Relaxed structures: Ba2TiPbO6

In Ba2TiPbO6, every Ba atom was replaced by Ca or Sr. Each began in the structure of Ba2TiPbO6, and the atoms and the lattice relaxed within its symmetry.

Sr2TiPbO6 (P4/mmm), held on the lattice of Ba2TiPbO6, relaxed in PBE:
{"group": "P4/mmm", "cell": {"a": 4.194, "c": 8.339}, "sites": [["O", "2e", 0, 0.5, 0.5], ["O", "2f", 0, 0.5, 0], ["O", "2g", 0, 0, 0.27], ["Pb", "1a", 0, 0, 0], ["Sr", "2h", 0.5, 0.5, 0.272], ["Ti", "1b", 0, 0, 0.5]]}
